Relaxed structures: H4MnO2Cl2

In H4MnO2Cl2, a fraction x of the Cl atoms was replaced by Br. Every composition used one cell of 9 atoms with 2 of these sites, and the atoms and the lattice relaxed.

H4MnO2Cl2 (C2/m), spin-polarized, not the ground state, relaxed in PBEsol (GPAW):
{"group": "C2/m", "cell": {"a": 7.488, "b": 8.548, "c": 3.678, "beta": 101.26}, "sites": [["Cl", "4i", 0.2392, 0, 0.583], ["H", "8j", 0.0892, 0.3154, 0.1585], ["Mn", "2a", 0, 0, 0], ["O", "4g", 0, 0.2462, 0]]}

H4MnO2BrCl (Cm), spin-polarized, not the ground state, relaxed in r2SCAN (VASP):
{"group": "Cm", "cell": {"a": 7.544, "b": 8.778, "c": 3.792, "beta": 98.87}, "sites": [["Br", "2a", 0.2511, 0.5, 0.4478], ["Cl", "2a", 0.2417, 0, 0.571], ["H", "4b", 0.0802, 0.3102, 0.1496], ["H", "4b", 0.4168, 0.1964, 0.8374], ["Mn", "2a", 0.0117, 0, 0.0132], ["O", "4b", 0.0007, 0.2411, 0.9969]]}

H4MnO2BrCl (Cm), spin-polarized, not the ground state, relaxed in PBEsol (GPAW):
{"group": "Cm", "cell": {"a": 7.675, "b": 8.679, "c": 3.755, "beta": 100.95}, "sites": [["Br", "2a", 0.2556, 0.5, 0.4293], ["Cl", "2a", 0.2393, 0, 0.5928], ["H", "4b", 0.0847, 0.3132, 0.1474], ["H", "4b", 0.4105, 0.1932, 0.84], ["Mn", "2a", 0.0117, 0, 0.0183], ["O", "4b", 0.0015, 0.242, 0.9924]]}

H4MnO2Br2 (C2/m), spin-polarized, not the ground state, relaxed in r2SCAN (VASP):
{"group": "C2/m", "cell": {"a": 7.769, "b": 8.879, "c": 3.885, "beta": 99.18}, "sites": [["Br", "4i", 0.2471, 0, 0.5648], ["H", "8j", 0.0804, 0.303, 0.1514], ["Mn", "2a", 0, 0, 0], ["O", "4g", 0, 0.238, 0]]}
